Relaxed structures: VSnSe4

A uniaxial stress strained VSnSe4 along [11-20]. Positive strain is tensile. Indices refer to the conventional cell of the ordered crystal (P-3m1). The atoms and the rest of the lattice relaxed, so that the only stress is the imposed one.

VSnSe4 (P-3m1), spin-polarized, unstable to distortion according to a learned potential, relaxed in PBE+D3(BJ) (VASP):
{"group": "P-3m1", "cell": {"a": 3.649, "c": 23.343}, "sites": [["Se", "2d", "1/3", "2/3", 0.1782], ["Se", "2d", "1/3", "2/3", 0.4371], ["Se", "2d", "1/3", "2/3", 0.7051], ["Se", "2d", "1/3", "2/3", 0.9436], ["Sn", "2c", 0, 0, 0.366], ["V", "2c", 0, 0, 0.1178]]}

VSnSe4 (P-3m1), -2% uniaxial strain along [11-20], spin-polarized, relaxed in PBE+D3(BJ) (VASP):
{"group": "C2/m", "cell": {"a": 6.36, "b": 3.576, "c": 23.468, "beta": 90.57}, "sites": [["Se", "4i", 0.166, 0.5, 0.0562], ["Se", "4i", 0.1662, 0.5, 0.8216], ["Se", "4i", 0.1666, 0.5, 0.5628], ["Se", "4i", 0.1669, 0.5, 0.295], ["Sn", "4i", 0.0001, 0, 0.3661], ["V", "4i", 0.0005, 0, 0.1177]]}

VSnSe4 (P-3m1), -1% uniaxial strain along [11-20], spin-polarized, relaxed in PBE+D3(BJ) (VASP):
{"group": "C2/m", "cell": {"a": 6.342, "b": 3.612, "c": 23.405, "beta": 90.29}, "sites": [["Se", "4i", 0.1664, 0.5, 0.0563], ["Se", "4i", 0.1664, 0.5, 0.8217], ["Se", "4i", 0.1666, 0.5, 0.5629], ["Se", "4i", 0.1668, 0.5, 0.2949], ["Sn", "4i", 0.0001, 0, 0.366], ["V", "4i", 0.0003, 0, 0.1177]]}

VSnSe4 (P-3m1), +1% uniaxial strain along [11-20], spin-polarized, relaxed in PBE+D3(BJ) (VASP):
{"group": "C2/m", "cell": {"a": 6.295, "b": 3.685, "c": 23.286, "beta": 90.3}, "sites": [["Se", "4i", 0.1665, 0.5, 0.7052], ["Se", "4i", 0.1667, 0.5, 0.9435], ["Se", "4i", 0.1668, 0.5, 0.437], ["Se", "4i", 0.1668, 0.5, 0.1781], ["Sn", "4i", 0.0001, 0, 0.3659], ["V", "4i", 0.0003, 0, 0.1178]]}

VSnSe4 (P-3m1), +2% uniaxial strain along [11-20], spin-polarized, relaxed in PBE+D3(BJ) (VASP):
{"group": "C2/m", "cell": {"a": 6.272, "b": 3.722, "c": 23.219, "beta": 90.58}, "sites": [["Se", "4i", 0.1665, 0.5, 0.7053], ["Se", "4i", 0.1667, 0.5, 0.9434], ["Se", "4i", 0.167, 0.5, 0.437], ["Se", "4i", 0.1671, 0.5, 0.178], ["Sn", "4i", 0.0002, 0, 0.3659], ["V", "4i", 0.0007, 0, 0.1178]]}

VSnSe4 (P-3m1), +2% uniaxial strain along [11-20], other dimensions held, spin-polarized, relaxed in PBE+D3(BJ) (VASP):
{"group": "C2/m", "cell": {"a": 6.32, "b": 3.722, "c": 23.343, "beta": 90.0}, "sites": [["Se", "4i", 0.165, 0.5, 0.5638], ["Se", "4i", 0.1652, 0.5, 0.0569], ["Se", "4i", 0.1654, 0.5, 0.8227], ["Se", "4i", 0.1657, 0.5, 0.2949], ["Sn", "4i", 0.0004, 0, 0.3655], ["V", "4i", 0.0001, 0, 0.8824]]}
